Relaxed structures: Si2Te

One point defect at a time was put into a sheet of Si2Te: Si vacancy (next to 4 Si); Si vacancy (next to 2 Si and 2 Te); Si-on-Te antisite. The perfect cell has 24 atoms. Its lattice was held, and the atoms relaxed.

A sheet of Si2Te, relaxed in r2SCAN:
24
Lattice="3.9895 7.6607 0 -7.979 0 0 0 0 20.348" pbc="T T F"
Te -5.984 2.873 6.548
Te -1.995 2.873 6.548
Te -1.995 6.703 6.548
Te 1.995 6.703 6.548
Si -5.984 0.958 8.189
Si -1.995 0.958 8.189
Si -1.995 4.788 8.189
Si 1.995 4.788 8.189
Si -3.989 0.958 9.487
Si 0 0.958 9.487
Si -3.989 4.788 9.487
Si 0 4.788 9.487
Si -3.989 2.873 10.861
Si 0 2.873 10.861
Si -3.989 6.703 10.861
Si 0 6.703 10.861
Si -5.984 2.873 12.159
Si -1.995 2.873 12.159
Si -1.995 6.703 12.159
Si 1.995 6.703 12.159
Te -5.984 0.958 13.8
Te -1.995 0.958 13.8
Te -1.995 4.788 13.8
Te 1.995 4.788 13.8

A sheet of Si2Te, relaxed in PBEsol:
24
Lattice="3.9704 7.6197 0 -7.9409 0 0 0 0 20.348" pbc="T T F"
Te -5.956 2.857 6.553
Te -1.985 2.857 6.553
Te -1.985 6.667 6.553
Te 1.985 6.667 6.553
Si -5.956 0.952 8.2
Si -1.985 0.952 8.2
Si -1.985 4.762 8.2
Si 1.985 4.762 8.2
Si -3.97 0.952 9.488
Si 0 0.952 9.488
Si -3.97 4.762 9.488
Si 0 4.762 9.488
Si -3.97 2.857 10.86
Si 0 2.857 10.86
Si -3.97 6.667 10.86
Si 0 6.667 10.86
Si -5.956 2.857 12.148
Si -1.985 2.857 12.148
Si -1.985 6.667 12.148
Si 1.985 6.667 12.148
Te -5.956 0.952 13.795
Te -1.985 0.952 13.795
Te -1.985 4.762 13.795
Te 1.985 4.762 13.795

A neutral Si vacancy (next to 4 Si) in a sheet of Si2Te, 24-atom cell, relaxed in r2SCAN:
23
Lattice="3.9895 7.6607 0 -7.979 0 0 0 0 20.348" pbc="T T F"
Te -2.147 2.853 6.538
Te 1.843 6.716 6.538
Te -6.255 2.673 6.923
Te -2.267 6.897 6.924
Si -2.261 0.954 8.225
Si -1.993 4.769 8.187
Si 1.997 4.8 8.187
Si -6.732 0.953 9.072
Si -4.273 0.954 9.478
Si -3.954 4.786 9.489
Si 0.036 4.783 9.489
Si 0.249 2.72 10.584
Si -3.74 6.848 10.585
Si -3.892 2.845 10.815
Si 0.097 6.723 10.815
Si -1.777 2.792 11.928
Si 2.213 6.776 11.928
Si -5.866 2.887 12.105
Si -1.876 6.681 12.105
Te -1.908 0.954 13.649
Te -1.767 4.681 13.651
Te 2.222 4.887 13.651
Te -5.897 0.954 13.764

A neutral Si vacancy (next to 4 Si) in a sheet of Si2Te, 24-atom cell, relaxed in PBEsol:
23
Lattice="3.9704 7.6197 0 -7.9409 0 0 0 0 20.348" pbc="T T F"
Te -2.047 2.795 6.593
Te 1.928 6.721 6.592
Te -6.154 2.629 6.958
Te -2.169 6.889 6.96
Si -1.979 4.736 8.205
Si 1.99 4.78 8.204
Si -2.112 0.947 8.377
Si -6.742 0.95 9.078
Si -4.285 0.949 9.385
Si -3.946 4.763 9.506
Si 0.024 4.754 9.507
Si 0.21 2.671 10.566
Si -3.762 6.847 10.565
Si -3.899 2.798 10.786
Si 0.069 6.719 10.786
Si -1.8 2.77 11.899
Si 2.169 6.749 11.898
Si -5.868 2.863 12.067
Si -1.899 6.655 12.067
Te -1.921 0.949 13.644
Te -1.806 4.657 13.621
Te 2.165 4.861 13.62
Te -5.889 0.949 13.746

A neutral Si vacancy (next to 2 Si and 2 Te) in a sheet of Si2Te, 24-atom cell, relaxed in r2SCAN:
23
Lattice="3.9895 7.6607 0 -7.979 0 0 0 0 20.348" pbc="T T F"
Te -5.971 3.017 6.406
Te 1.975 6.757 6.471
Te -1.988 3.091 6.586
Te -6.013 0.04 7.84
Si -2.024 1.029 8.087
Si 1.995 4.779 8.082
Si -1.997 4.956 8.358
Si -3.969 0.813 9.416
Si -0.088 0.81 9.421
Si -4.051 4.733 9.49
Si 0.063 4.734 9.486
Si -4.074 2.753 10.763
Si 0.05 2.753 10.76
Si -4.056 6.619 10.872
Si 0.043 6.621 10.868
Si -2.011 2.727 11.998
Si -2.007 6.641 12.081
Si -6.003 2.751 12.155
Si 1.981 6.637 12.216
Te -2.112 4.662 13.633
Te -5.921 0.832 13.793
Te -1.931 0.945 13.781
Te 1.885 4.667 13.801

A neutral Si vacancy (next to 2 Si and 2 Te) in a sheet of Si2Te, 24-atom cell, relaxed in PBEsol:
23
Lattice="3.9704 7.6197 0 -7.9409 0 0 0 0 20.348" pbc="T T F"
Te -5.895 2.97 6.458
Te 1.964 6.709 6.481
Te -1.944 3.08 6.591
Te -6.008 0.031 7.834
Si -2.038 1.028 8.092
Si 2.012 4.761 8.111
Si -1.965 4.943 8.365
Si -3.99 0.812 9.398
Si -0.111 0.804 9.414
Si -4.004 4.706 9.505
Si 0.088 4.709 9.496
Si -4.065 2.731 10.763
Si 0.053 2.73 10.756
Si -4.03 6.591 10.877
Si 0.053 6.598 10.863
Si -2.002 2.703 11.969
Si -1.987 6.615 12.067
Si -5.98 2.731 12.157
Si 1.976 6.612 12.215
Te -2.258 4.632 13.595
Te -5.787 0.823 13.795
Te -1.816 0.958 13.775
Te 1.734 4.644 13.787

A neutral Si-on-Te antisite in a sheet of Si2Te, 24-atom cell, relaxed in r2SCAN:
24
Lattice="3.9895 7.6607 0 -7.979 0 0 0 0 20.348" pbc="T T F"
Te -1.306 2.872 6.643
Si 1.492 2.875 6.591
Te -2.017 6.736 6.553
Te 1.973 6.67 6.557
Si -6.062 1.078 8.129
Si 1.884 4.67 8.134
Si -1.931 0.886 8.227
Si -1.965 4.857 8.223
Si -4.018 1.017 9.415
Si -4.057 4.729 9.416
Si 0.032 0.914 9.544
Si -0.011 4.831 9.544
Si -3.991 6.637 10.844
Si -0.003 6.77 10.844
Si -3.999 2.873 10.851
Si -0.022 2.872 10.866
Si -5.998 2.873 12.147
Si -1.998 6.701 12.144
Si 1.99 6.704 12.143
Si -2.012 2.873 12.161
Te -6.146 0.955 13.781
Te -2.128 0.951 13.791
Te -1.887 4.795 13.791
Te 2.076 4.787 13.786

A neutral Si-on-Te antisite in a sheet of Si2Te, 24-atom cell, relaxed in PBEsol:
24
Lattice="3.9704 7.6197 0 -7.9409 0 0 0 0 20.348" pbc="T T F"
Si 1.467 2.864 6.58
Te 1.957 6.634 6.572
Te -2.015 6.701 6.564
Te -1.275 2.856 6.664
Si -6.015 1.087 8.13
Si 1.849 4.635 8.141
Si -1.976 4.83 8.241
Si -1.896 0.878 8.251
Si -3.979 1.019 9.41
Si -4.069 4.698 9.413
Si 0.067 0.906 9.553
Si -0.032 4.809 9.552
Si -3.967 6.59 10.844
Si 0 6.746 10.842
Si -3.983 2.858 10.855
Si -0.026 2.857 10.867
Si -5.973 2.857 12.137
Si -1.984 6.663 12.131
Si 1.985 6.669 12.13
Si -2.005 2.858 12.152
Te -6.236 0.946 13.763
Te -2.227 0.944 13.779
Te -1.757 4.77 13.778
Te 2.178 4.762 13.774
